Relaxed structures: Ba2TiO4

In Ba2TiO4, one Ti atom in 4 was replaced by Si, Se or Lu. All runs used one cell of 28 atoms, in which the atoms and the lattice relaxed.

Si substituting for Ti in Ba2TiO4 (P21/c), 1 in 4, relaxed in r2SCAN:
28
Lattice="6.0633 0.0023 -0.0058 0.0029 7.641 -0.0075 0.5375 -0.01 10.4829" pbc="T T T"
O 1.347 3.911 0.673
O 4.129 6.24 0.757
Ba 1.439 6.446 0.784
Ti 1.583 2.144 0.861
O 6.101 1.375 1.427
O 2.947 1.797 2.001
Ba 4.764 3.8 2.082
Ba 4.572 0.026 3.202
O 0.289 5.595 3.286
O 3.234 5.135 3.805
Ti 1.703 5.928 4.368
O 2.003 0.046 4.532
Ba 1.832 2.576 4.512
O 5.158 2.369 4.597
O 4.756 0.08 6.029
Ba 4.789 5.054 6.05
O 1.4 5.194 6.013
Si 4.935 1.703 6.096
O 3.567 2.4 6.713
O 6.246 2.088 7.017
Ba 2.033 0.008 7.298
Ba 1.828 3.795 8.369
O 3.587 5.838 8.497
O 6.512 6.265 9.003
Ba 5.107 1.203 9.55
Ti 4.981 5.484 9.607
O 2.436 1.372 9.703
O 5.236 3.714 9.754

Si substituting for Ti in Ba2TiO4 (P21/c), 1 in 4, relaxed in PBEsol:
28
Lattice="6.0249 0.0014 0.0139 0.0018 7.5744 -0.0066 0.568 -0.0089 10.3848" pbc="T T T"
O 1.323 3.884 0.657
O 4.073 6.188 0.772
Ba 1.424 6.39 0.771
Ti 1.581 2.126 0.861
O 6.056 1.35 1.422
O 2.936 1.806 2.019
Ba 4.754 3.77 2.079
Ba 4.539 0.027 3.185
O 0.294 5.573 3.228
O 3.232 5.08 3.785
Ti 1.7 5.88 4.329
O 2.024 0.055 4.511
Ba 1.839 2.558 4.486
O 5.174 2.355 4.552
O 4.723 0.056 5.975
Ba 4.767 5.006 5.996
O 1.378 5.146 5.967
Si 4.924 1.683 6.053
O 3.548 2.396 6.653
O 6.236 2.047 6.995
Ba 2.064 0.004 7.237
Ba 1.829 3.76 8.297
O 3.585 5.762 8.408
O 6.507 6.227 8.947
Ba 5.118 1.192 9.494
Ti 4.975 5.436 9.53
O 2.486 1.358 9.613
O 5.257 3.675 9.694

Si substituting for Ti in Ba2TiO4 (P21/c), 1 in 4, relaxed in HSE06:
28
Lattice="6.0898 0.0013 0.01 0.0016 7.6309 -0.0077 0.5672 -0.0104 10.4857" pbc="T T T"
O 1.353 3.902 0.639
O 4.104 6.237 0.739
Ba 1.437 6.424 0.772
Ti 1.601 2.154 0.874
O 6.145 1.389 1.442
O 2.948 1.849 2.039
Ba 4.793 3.82 2.1
Ba 4.589 0.05 3.209
O 0.312 5.638 3.258
O 3.239 5.124 3.819
Ti 1.713 5.921 4.367
Ba 1.851 2.547 4.539
O 2.038 0.03 4.567
O 5.239 2.367 4.632
O 4.769 0.071 6.005
Ba 4.816 5.05 6.04
O 1.378 5.175 5.993
Si 4.977 1.684 6.116
O 3.607 2.389 6.717
O 6.278 2.023 7.069
Ba 2.086 7.617 7.311
Ba 1.845 3.777 8.366
O 3.64 5.777 8.474
O 6.548 6.265 9.031
Ba 5.164 1.226 9.588
Ti 5.02 5.475 9.611
O 2.512 1.368 9.739
O 5.306 3.725 9.794

Se substituting for Ti in Ba2TiO4 (P21/c), 1 in 4, relaxed in r2SCAN:
28
Lattice="6.0675 -0.0597 0.0442 -0.0693 7.6617 -0.1409 0.61 -0.1976 10.9217" pbc="T T T"
O 4.074 6.238 0.447
O 1.545 3.903 0.675
Ti 1.555 2.11 0.852
Ba 1.462 6.409 0.878
O 6.096 1.42 1.653
O 2.951 1.582 1.861
Ba 4.593 3.926 2.04
Ba 4.563 0.203 3.443
O 6.176 5.714 3.399
O 3.023 5.584 3.512
Ba 1.864 2.578 4.345
O 4.301 2.765 4.355
Ti 1.55 6.056 4.429
O 1.803 0.134 5.03
Ba 4.653 4.793 5.87
O 1.471 4.965 5.924
O 4.795 -0.118 6.295
Se 5.246 1.489 6.626
O 3.831 2.106 7.357
Ba 2.167 7.296 7.619
O 6.308 1.346 7.966
O 3.869 5.411 8.514
Ba 1.968 3.53 8.798
O 0.709 5.899 9.345
Ti 5.137 5.168 9.819
O 2.381 1.121 10.147
O 5.391 3.437 10.198
Ba 5.173 0.875 10.339

Se substituting for Ti in Ba2TiO4 (P21/c), 1 in 4, relaxed in PBEsol:
28
Lattice="6.037 -0.0535 0.0752 -0.0627 7.5856 -0.1202 0.664 -0.168 10.7621" pbc="T T T"
O 4.011 6.19 0.531
O 1.396 3.879 0.65
Ba 1.421 6.361 0.839
Ti 1.545 2.102 0.851
O 6.058 1.34 1.607
O 2.939 1.659 1.906
Ba 4.67 3.855 2.069
O 0.175 5.731 3.289
Ba 4.538 0.147 3.367
O 3.092 5.404 3.597
Ba 1.995 2.554 4.389
O 4.436 2.667 4.355
Ti 1.591 5.968 4.407
O 1.904 0.114 4.962
Ba 4.696 4.794 5.858
O 1.418 4.922 5.917
O 4.806 -0.085 6.168
Se 5.265 1.54 6.471
O 3.827 2.177 7.189
Ba 2.199 7.288 7.531
O 6.311 1.387 7.869
O 3.85 5.413 8.437
Ba 1.963 3.543 8.662
O 0.72 5.9 9.231
Ti 5.121 5.166 9.736
O 2.488 1.152 9.993
O 5.373 3.436 10.093
Ba 5.189 0.907 10.186

Lu substituting for Ti in Ba2TiO4 (P21/c), 1 in 4, spin-polarized, relaxed in r2SCAN:
28
Lattice="6.1986 -0.0682 0.0343 -0.0837 7.7613 -0.0595 0.6186 -0.0891 10.6793" pbc="T T T"
O 1.321 3.897 0.709
Ba 1.457 6.461 0.72
O 4.144 6.297 0.759
Ti 1.707 2.146 0.862
O 0.201 1.302 1.452
O 3.131 1.838 1.967
Ba 4.977 3.831 2.155
Ba 4.709 -0.036 3.09
O 0.379 5.934 3.255
O 3.195 5.135 3.831
Ba 1.918 2.664 4.443
Ti 1.755 6.059 4.43
O 5.532 2.483 4.475
O 2.294 0.086 4.732
O 4.186 7.388 5.786
O 1.269 5.332 6.015
Ba 4.784 4.961 6.109
Lu 4.949 1.586 6.228
O 3.336 2.743 6.688
O 6.42 1.633 7.649
Ba 1.995 7.621 7.56
Ba 1.793 3.721 8.527
O 3.69 5.761 8.695
O 6.65 6.158 9.234
Ti 5.086 5.411 9.816
O 2.67 1.301 9.916
Ba 5.353 1.084 9.992
O 5.367 3.66 10.064

Lu substituting for Ti in Ba2TiO4 (P21/c), 1 in 4, spin-polarized, relaxed in PBEsol:
28
Lattice="6.1548 -0.064 0.0495 -0.0788 7.6893 -0.0621 0.641 -0.0921 10.5705" pbc="T T T"
O 1.3 3.867 0.689
Ba 1.446 6.403 0.708
O 4.096 6.241 0.773
Ti 1.7 2.123 0.853
O 0.195 1.273 1.427
O 3.12 1.831 1.967
Ba 4.957 3.792 2.144
Ba 4.671 -0.039 3.075
O 0.371 5.874 3.205
O 3.19 5.08 3.797
O 5.528 2.46 4.429
Ba 1.93 2.642 4.406
Ti 1.743 6 4.383
O 2.268 0.092 4.686
O 4.18 7.335 5.733
O 1.259 5.277 5.968
Ba 4.761 4.94 6.051
Lu 4.946 1.577 6.181
O 3.337 2.743 6.62
Ba 2.014 7.541 7.483
O 6.418 1.616 7.601
Ba 1.798 3.687 8.446
O 3.683 5.696 8.598
O 6.641 6.106 9.162
Ti 5.074 5.356 9.728
O 2.701 1.278 9.803
Ba 5.345 1.064 9.912
O 5.365 3.611 9.983

Lu substituting for Ti in Ba2TiO4 (P21/c), 1 in 4, spin-polarized, relaxed in HSE06:
28
Lattice="6.2068 -0.0659 0.0422 -0.0807 7.7771 -0.0786 0.6328 -0.1152 10.6872" pbc="T T T"
O 1.308 3.875 0.692
O 4.132 6.31 0.744
Ba 1.46 6.437 0.703
Ti 1.713 2.139 0.857
O 0.216 1.283 1.426
O 3.129 1.861 1.973
Ba 4.987 3.838 2.164
Ba 4.721 -0.03 3.072
O 0.4 5.979 3.224
O 3.182 5.126 3.836
Ti 1.758 6.074 4.411
O 5.579 2.477 4.483
Ba 1.94 2.648 4.454
O 2.329 0.071 4.752
O 4.168 7.408 5.759
O 1.239 5.368 5.983
Ba 4.783 4.982 6.089
Lu 4.973 1.592 6.241
O 3.37 2.784 6.675
Ba 1.993 7.584 7.574
O 6.445 1.591 7.68
Ba 1.825 3.681 8.527
O 3.729 5.731 8.688
O 6.677 6.122 9.253
Ti 5.107 5.392 9.823
O 2.715 1.284 9.924
Ba 5.377 1.086 10.01
O 5.37 3.653 10.096
